Relaxed structures: K2FeGeTe4

In K2FeGeTe4, one Fe atom in 4 was replaced by Cr, Ga or Sb. All runs used one cell of 32 atoms, in which the atoms and the lattice relaxed.

Cr substituting for Fe in K2FeGeTe4 (I-42m), 1 in 4, spin-polarized, relaxed in r2SCAN (doubtful: the run may have ended in a false, metastable or unconverged electronic or spin state):
{"group": "I-4m2", "cell": {"a": 12.151, "c": 14.267}, "sites": [["Cr", "2a", 0, 0, 0], ["Fe", "2b", 0, 0, 0.5], ["Fe", "2c", 0, 0.5, 0.25], ["Fe", "2d", 0, 0.5, 0.75], ["Ge", "4e", 0, 0, 0.2542], ["Ge", "4f", 0, 0.5, 0.0007], ["K", "8g", 0.2486, 0.2486, 0], ["K", "8h", 0.2483, 0.2517, 0.75], ["Te", "8i", 0, 0.1628, 0.6248], ["Te", "8i", 0, 0.163, 0.1339], ["Te", "8i", 0, 0.3386, 0.3739], ["Te", "8i", 0, 0.339, 0.875]]}

Cr substituting for Fe in K2FeGeTe4 (I-42m), 1 in 4, spin-polarized, relaxed in PBEsol:
{"group": "I-4m2", "cell": {"a": 11.845, "c": 14.324}, "sites": [["Cr", "2a", 0, 0, 0], ["Fe", "2b", 0, 0, 0.5], ["Fe", "2c", 0, 0.5, 0.25], ["Fe", "2d", 0, 0.5, 0.75], ["Ge", "4e", 0, 0, 0.2573], ["Ge", "4f", 0, 0.5, 0.501], ["K", "8g", 0.2498, 0.2498, 0.5], ["K", "8h", 0.2489, 0.2511, 0.75], ["Te", "8i", 0, 0.1583, 0.121], ["Te", "8i", 0, 0.1653, 0.6176], ["Te", "8i", 0, 0.3375, 0.8708], ["Te", "8i", 0, 0.3383, 0.3715]]}

Ga substituting for Fe in K2FeGeTe4 (I-42m), 1 in 4, spin-polarized, relaxed in r2SCAN:
{"group": "I-4m2", "cell": {"a": 12.161, "c": 14.203}, "sites": [["Fe", "2b", 0, 0, 0.5], ["Fe", "2c", 0, 0.5, 0.25], ["Fe", "2d", 0, 0.5, 0.75], ["Ga", "2a", 0, 0, 0], ["Ge", "4e", 0, 0, 0.2475], ["Ge", "4f", 0, 0.5, 0.0005], ["K", "8g", 0.2461, 0.2461, 0.5], ["K", "8h", 0.2484, 0.2516, 0.75], ["Te", "8i", 0, 0.1601, 0.6266], ["Te", "8i", 0, 0.1673, 0.1207], ["Te", "8i", 0, 0.3384, 0.3735], ["Te", "8i", 0, 0.3385, 0.8747]]}

Ga substituting for Fe in K2FeGeTe4 (I-42m), 1 in 4, spin-polarized, relaxed in PBEsol:
{"group": "I-4m2", "cell": {"a": 11.899, "c": 14.028}, "sites": [["Fe", "2b", 0, 0, 0.5], ["Fe", "2c", 0, 0.5, 0.25], ["Fe", "2d", 0, 0.5, 0.75], ["Ga", "2a", 0, 0, 0], ["Ge", "4e", 0, 0, 0.2459], ["Ge", "4f", 0, 0.5, 0.0009], ["K", "8g", 0.2464, 0.2464, 0.5], ["K", "8h", 0.2487, 0.2513, 0.75], ["Te", "8i", 0, 0.1614, 0.6237], ["Te", "8i", 0, 0.1731, 0.1196], ["Te", "8i", 0, 0.3358, 0.3706], ["Te", "8i", 0, 0.3363, 0.8719]]}

Sb substituting for Fe in K2FeGeTe4 (I-42m), 1 in 4, spin-polarized, relaxed in r2SCAN:
{"group": "I-4m2", "cell": {"a": 12.17, "c": 14.363}, "sites": [["Fe", "2b", 0, 0, 0.5], ["Fe", "2c", 0, 0.5, 0.25], ["Fe", "2d", 0, 0.5, 0.75], ["Ge", "4e", 0, 0, 0.255], ["Ge", "4f", 0, 0.5, 0.0015], ["K", "8g", 0.248, 0.248, 0.5], ["K", "8h", 0.2441, 0.2559, 0.75], ["Sb", "2a", 0, 0, 0], ["Te", "8i", 0, 0.1616, 0.6241], ["Te", "8i", 0, 0.1777, 0.1411], ["Te", "8i", 0, 0.3382, 0.3745], ["Te", "8i", 0, 0.3392, 0.8763]]}

Sb substituting for Fe in K2FeGeTe4 (I-42m), 1 in 4, spin-polarized, relaxed in PBEsol:
{"group": "I-4m2", "cell": {"a": 11.896, "c": 14.218}, "sites": [["Fe", "2b", 0, 0, 0.5], ["Fe", "2c", 0, 0.5, 0.25], ["Fe", "2d", 0, 0.5, 0.75], ["Ge", "4e", 0, 0, 0.2526], ["Ge", "4f", 0, 0.5, 0.0036], ["K", "8g", 0.2484, 0.2484, 0.5], ["K", "8h", 0.2441, 0.2559, 0.75], ["Sb", "2a", 0, 0, 0], ["Te", "8i", 0, 0.1622, 0.6204], ["Te", "8i", 0, 0.1847, 0.1377], ["Te", "8i", 0, 0.335, 0.3688], ["Te", "8i", 0, 0.3386, 0.8728]]}

Sb substituting for Fe in K2FeGeTe4 (I-42m), 1 in 4, spin-polarized, relaxed in r2SCAN+rVV10:
{"group": "I-4m2", "cell": {"a": 12.0, "c": 14.259}, "sites": [["Fe", "2b", 0, 0, 0.5], ["Fe", "2c", 0, 0.5, 0.25], ["Fe", "2d", 0, 0.5, 0.75], ["Ge", "4e", 0, 0, 0.2547], ["Ge", "4f", 0, 0.5, 0.0015], ["K", "8g", 0.2486, 0.2486, 0.5], ["K", "8h", 0.2443, 0.2557, 0.75], ["Sb", "2a", 0, 0, 0], ["Te", "8i", 0, 0.1639, 0.6239], ["Te", "8i", 0, 0.1807, 0.1406], ["Te", "8i", 0, 0.3354, 0.3741], ["Te", "8i", 0, 0.3366, 0.8761]]}

Sb substituting for Fe in K2FeGeTe4 (I-42m), 1 in 4, spin-polarized, relaxed in HSE06:
{"group": "I-4m2", "cell": {"a": 12.252, "c": 14.342}, "sites": [["Fe", "2b", 0, 0, 0.5], ["Fe", "2c", 0, 0.5, 0.25], ["Fe", "2d", 0, 0.5, 0.75], ["Ge", "4e", 0, 0, 0.2547], ["Ge", "4f", 0, 0.5, 0.0037], ["K", "8g", 0.2462, 0.2462, 0.5], ["K", "8h", 0.243, 0.257, 0.75], ["Sb", "2a", 0, 0, 0], ["Te", "8i", 0, 0.1634, 0.6278], ["Te", "8i", 0, 0.1757, 0.1411], ["Te", "8i", 0, 0.3372, 0.377], ["Te", "8i", 0, 0.34, 0.8823]]}
